Relaxed structures: Ca6Sn2O

In Ca6Sn2O, one Sn atom in 8 was replaced by Mn or Pb. All runs used one cell of 36 atoms, in which the atoms and the lattice relaxed.

Ca6Sn2O (Fm-3m), relaxed in optPBE-vdW (VASP):
{"group": "Fm-3m", "cell": {"a": 9.857}, "sites": [["Ca", "24e", 0, 0, 0.2452], ["O", "4a", 0, 0, 0], ["Sn", "8c", 0.25, 0.25, 0.25]]}

Ca6Sn2O (Fm-3m), relaxed in r2SCAN+rVV10 (our DFT code):
{"group": "Fm-3m", "cell": {"a": 9.792}, "sites": [["Ca", "24e", 0, 0, 0.2443], ["O", "4a", 0, 0, 0], ["Sn", "8c", 0.25, 0.25, 0.25]]}

Mn substituting for Sn in Ca6Sn2O (Fm-3m), 1 in 8, spin-polarized, relaxed in r2SCAN (our DFT code):
{"group": "P-43m", "cell": {"a": 9.862}, "sites": [["Ca", "12i", 0.0057, 0.249, 0.751], ["Ca", "12i", 0.2478, 0.2478, 0.5068], ["Mn", "1b", 0.5, 0.5, 0.5], ["O", "4e", 0.2478, 0.2478, 0.7522], ["Sn", "1a", 0, 0, 0], ["Sn", "3c", 0, 0.5, 0.5], ["Sn", "3d", 0, 0, 0.5]]}

Mn substituting for Sn in Ca6Sn2O (Fm-3m), 1 in 8, spin-polarized, relaxed in PBEsol (our DFT code):
{"group": "P-43m", "cell": {"a": 9.755}, "sites": [["Ca", "12i", 0.0053, 0.2491, 0.7509], ["Ca", "12i", 0.2481, 0.2481, 0.5069], ["Mn", "1b", 0.5, 0.5, 0.5], ["O", "4e", 0.2477, 0.2477, 0.7523], ["Sn", "1a", 0, 0, 0], ["Sn", "3c", 0, 0.5, 0.5], ["Sn", "3d", 0, 0, 0.5]]}

Mn substituting for Sn in Ca6Sn2O (Fm-3m), 1 in 8, spin-polarized, relaxed in optPBE-vdW (VASP) (doubtful):
{"group": "P-43m", "cell": {"a": 9.872}, "sites": [["Ca", "12i", 0.0046, 0.2492, 0.7508], ["Ca", "12i", 0.2487, 0.2487, 0.5058], ["Mn", "1b", 0.5, 0.5, 0.5], ["O", "4e", 0.2481, 0.2481, 0.7519], ["Sn", "1a", 0, 0, 0], ["Sn", "3c", 0, 0.5, 0.5], ["Sn", "3d", 0, 0, 0.5]]}

Mn substituting for Sn in Ca6Sn2O (Fm-3m), 1 in 8, spin-polarized, relaxed in r2SCAN+rVV10 (our DFT code):
{"group": "P-43m", "cell": {"a": 9.82}, "sites": [["Ca", "12i", 0.0055, 0.2491, 0.7509], ["Ca", "12i", 0.2479, 0.2479, 0.5067], ["Mn", "1b", 0.5, 0.5, 0.5], ["O", "4e", 0.2479, 0.2479, 0.7521], ["Sn", "1a", 0, 0, 0], ["Sn", "3c", 0, 0.5, 0.5], ["Sn", "3d", 0, 0, 0.5]]}

Pb substituting for Sn in Ca6Sn2O (Fm-3m), 1 in 8, relaxed in r2SCAN (our DFT code):
{"group": "P-43m", "cell": {"a": 9.84}, "sites": [["Ca", "12i", 0.0058, 0.2499, 0.7501], ["Ca", "12i", 0.2495, 0.2495, 0.5059], ["O", "4e", 0.2498, 0.2498, 0.7502], ["Pb", "1b", 0.5, 0.5, 0.5], ["Sn", "1a", 0, 0, 0], ["Sn", "3c", 0, 0.5, 0.5], ["Sn", "3d", 0, 0, 0.5]]}

Pb substituting for Sn in Ca6Sn2O (Fm-3m), 1 in 8, relaxed in PBEsol (our DFT code):
{"group": "P-43m", "cell": {"a": 9.75}, "sites": [["Ca", "12i", 0.0056, 0.2498, 0.7502], ["Ca", "12i", 0.2494, 0.2494, 0.5057], ["O", "4e", 0.2498, 0.2498, 0.7502], ["Pb", "1b", 0.5, 0.5, 0.5], ["Sn", "1a", 0, 0, 0], ["Sn", "3c", 0, 0.5, 0.5], ["Sn", "3d", 0, 0, 0.5]]}

Pb substituting for Sn in Ca6Sn2O (Fm-3m), 1 in 8, relaxed in optPBE-vdW (VASP):
{"group": "P-43m", "cell": {"a": 9.865}, "sites": [["Ca", "12i", 0.0048, 0.2499, 0.7501], ["Ca", "12i", 0.2494, 0.2494, 0.5049], ["O", "4e", 0.2498, 0.2498, 0.7502], ["Pb", "1b", 0.5, 0.5, 0.5], ["Sn", "1a", 0, 0, 0], ["Sn", "3c", 0, 0.5, 0.5], ["Sn", "3d", 0, 0, 0.5]]}

Pb substituting for Sn in Ca6Sn2O (Fm-3m), 1 in 8, relaxed in r2SCAN+rVV10 (our DFT code):
{"group": "P-43m", "cell": {"a": 9.798}, "sites": [["Ca", "12i", 0.0057, 0.2499, 0.7501], ["Ca", "12i", 0.2495, 0.2495, 0.5057], ["O", "4e", 0.2499, 0.2499, 0.7501], ["Pb", "1b", 0.5, 0.5, 0.5], ["Sn", "1a", 0, 0, 0], ["Sn", "3c", 0, 0.5, 0.5], ["Sn", "3d", 0, 0, 0.5]]}

Pb substituting for Sn in Ca6Sn2O (Fm-3m), 1 in 8, relaxed in HSE06 (our DFT code):
{"group": "P-43m", "cell": {"a": 9.865}, "sites": [["Ca", "12i", 0.006, 0.2499, 0.7501], ["Ca", "12i", 0.2495, 0.2495, 0.5061], ["O", "4e", 0.2498, 0.2498, 0.7502], ["Pb", "1b", 0.5, 0.5, 0.5], ["Sn", "1a", 0, 0, 0], ["Sn", "3c", 0, 0.5, 0.5], ["Sn", "3d", 0, 0, 0.5]]}
